Relaxed structures: Nb2WRuO8

Biaxial strain was applied to Nb2WRuO8 in the (001) plane. Positive strain is tensile. Indices refer to the conventional cell of the ordered crystal (Cmm2). On the tetragonal axes of the simpler crystal in which Ru and W aren't told apart, (001) is of the type {001}. The atoms and the rest of the lattice relaxed, so that the only stress is the imposed one.

Nb2WRuO8 (Cmm2), -1% biaxial strain in the (001) plane, relaxed in PBE (VASP):
{"group": "Cmm2", "cell": {"a": 6.834, "b": 6.887, "c": 5.809}, "sites": [["Nb", "2a", 0, 0, 0.4858], ["Nb", "2b", 0, 0.5, 0.7691], ["O", "4d", 0.2002, 0, 0.7495], ["O", "4d", 0.2193, 0, 0.2583], ["O", "4e", 0, 0.2855, 0.0034], ["O", "4e", 0, 0.296, 0.4896], ["Ru", "2a", 0, 0, 0.0182], ["W", "2b", 0, 0.5, 0.225]]}

Nb2WRuO8 (Cmm2), +1% biaxial strain in the (001) plane, relaxed in PBE (VASP):
{"group": "Cmm2", "cell": {"a": 6.972, "b": 7.026, "c": 5.708}, "sites": [["Nb", "2a", 0, 0, 0.4843], ["Nb", "2b", 0, 0.5, 0.7678], ["O", "4d", 0.2014, 0, 0.7488], ["O", "4d", 0.2212, 0, 0.2569], ["O", "4e", 0, 0.2858, 0.0041], ["O", "4e", 0, 0.2947, 0.4905], ["Ru", "2a", 0, 0, 0.0187], ["W", "2b", 0, 0.5, 0.2286]]}

Nb2WRuO8 (Cmm2), +2% biaxial strain in the (001) plane, relaxed in PBE (VASP):
{"group": "Cmm2", "cell": {"a": 7.041, "b": 7.095, "c": 5.666}, "sites": [["Nb", "2a", 0, 0, 0.516], ["Nb", "2b", 0, 0.5, 0.2329], ["O", "4d", 0.2016, 0, 0.2517], ["O", "4d", 0.222, 0, 0.7434], ["O", "4e", 0, 0.2862, 0.9958], ["O", "4e", 0, 0.2946, 0.5091], ["Ru", "2a", 0, 0, 0.9813], ["W", "2b", 0, 0.5, 0.7698]]}

Nb2WRuO8 (Cmm2), +2% biaxial strain in the (001) plane, other dimensions held, relaxed in PBE (VASP):
{"group": "Cmm2", "cell": {"a": 7.041, "b": 7.095, "c": 5.755}, "sites": [["Nb", "2a", 0, 0, 0.5166], ["Nb", "2b", 0, 0.5, 0.2312], ["O", "4d", 0.2002, 0, 0.2523], ["O", "4d", 0.2213, 0, 0.7429], ["O", "4e", 0, 0.2871, 0.9954], ["O", "4e", 0, 0.2962, 0.5097], ["Ru", "2a", 0, 0, 0.9809], ["W", "2b", 0, 0.5, 0.7709]]}
